Computed properties of La4Cu4AsP3 (Imm2)

This crystal was modelled from LaPdP (P63/mmc) by replacing Pd by Cu, then replacing 25% of the P by As in an ordered pattern.

How was it computed?
Structure relaxed by r2SCAN in the program VASP. Also run on that structure: BEEF-vdW (VASP). Relaxed separately: PBEsol (Quantum ESPRESSO) and the machine-learned potential PET-OMat-S.

Computing times, on virtual CPUs of a shared AMD EPYC server
Method | k-points | One run
r2SCAN (VASP) | 7×7×7 | not given
PBEsol (Quantum ESPRESSO) | 7×7×7 | 5.6 min on 16 CPUs
BEEF-vdW (VASP) | 7×7×7 | not given
PET-OMat-S | n/a | under 1 s on 1 CPU
One run is the wall time to compute the 12-atom cell from scratch, at fixed geometry with those k-points, plus any analysis of its bands, orbitals and charges, which differs between methods.

The formation energy's elemental references include orthorhombic P. BEEF-vdW is a GGA with nonlocal correlation for dispersion forces, fitted with surface chemistry in mind. The density of states is a broadened average over interpolated bands, and can be 20% or more from the value at the Fermi level itself.

What does the calculation predict?
Property | Method and value
Formation energy (eV/atom) | r2SCAN gives −1.118, PBEsol gives −1.022, PET-OMat-S gives −1.004
Volume per atom (Å³) | r2SCAN gives 20.35, PBEsol gives 19.67, PET-OMat-S gives 20.45
Bulk modulus (GPa) | PET-OMat-S gives 92
Density of states within 0.4 eV of E_F (states/eV per atom) | r2SCAN gives 0.58, PBEsol gives 0.61, BEEF-vdW gives 0.64

It has no band gap in r2SCAN.

What is known of its stability?
At 0 K, PET-OMat-S finds no imaginary vibration in a supercell of 24 atoms.

Where are the atoms?
The crystal is orthorhombic (Imm2). Its primitive cell in fractional coordinates:
a, b, c = 4.052, 7.026, 9.489 Å; α, β, γ = 111.73°, 77.67°, 90°
As 0.375 0.9596 0.25
P 0.875 0.4569 0.25
P 0.6251 0.0414 0.7498
P 0.1249 0.5417 0.7502
Cu 0.1256 0.2078 0.7489
Cu 0.6244 0.7089 0.7511
Cu 0.875 0.7805 0.25
Cu 0.375 0.3023 0.25
La 0.0009 0.0014 0.9982
La 0.5012 0.4969 0.9976
La 0.2488 0.7493 0.5024
La 0.7491 0.2532 0.5018